Al4PBi2Sb (Pmm2)

Al4PBi2Sb was modelled from Ga4PAs2Sb (Pmm2; itself made from GaAs by substitution) by replacing Ga by Al, then replacing As by Bi.

We optimised the atoms and lattice with plane-wave PBEsol in VASP, keeping the symmetry. We then ran G0W0@PBE (VASP) on the result. For comparison we relaxed it with the machine-learned potential PET-OMat-S.

Computing times, on virtual CPUs of a shared server
Method | k-points | One run
PBEsol (VASP) | 6×6×2 | not given
r2SCAN (GPAW) | 6×6×2 | 4.1 min on 8 CPUs
HSE06 (VASP) | 3×3×1 | not given
G0W0@PBE (VASP) | 3×3×1 | not given
PET-OMat-S | n/a | under 1 s on 1 CPU
One run is the wall time to compute the 8-atom cell from scratch, at fixed geometry with those k-points, plus any analysis of its bands, orbitals and charges, which differs between methods.

The G0W0@PBE gap is rough, as its k-mesh is coarse. Spin-orbit coupling is left out of the properties listed below, though the crystal holds Bi. The formation energy's elemental references include orthorhombic P.

{"space_group": "Pmm2 (No. 25)", "abc_angstrom": [4.297, 4.297, 12.121], "angles": [90, 90, 90], "sites": [["P", "1b", 0, 0.5, 0.1215], ["Al", "1a", 0, 0, 0.0212], ["Al", "1d", 0.5, 0.5, 0.222], ["Al", "1a", 0, 0, 0.4925], ["Al", "1d", 0.5, 0.5, 0.7643], ["Bi", "1c", 0.5, 0, 0.3573], ["Bi", "1b", 0, 0.5, 0.6283], ["Sb", "1c", 0.5, 0, 0.8928]]}

Band gap (eV): PBEsol gives 0.22, G0W0@PBE gives 0.75
Formation energy (eV/atom): PBEsol gives −0.051, PET-OMat-S gives −0.074
Volume per atom (Å³): PBEsol gives 27.97, PET-OMat-S gives 29.04
Bulk modulus (GPa): PBEsol gives 54, PET-OMat-S gives 49
Shear modulus (GPa): PBEsol gives 28, PET-OMat-S gives 27

The PBEsol gap is so narrow that the bands may be crossed or inverted.

At 0 K, PBEsol finds no imaginary vibration at the zone centre.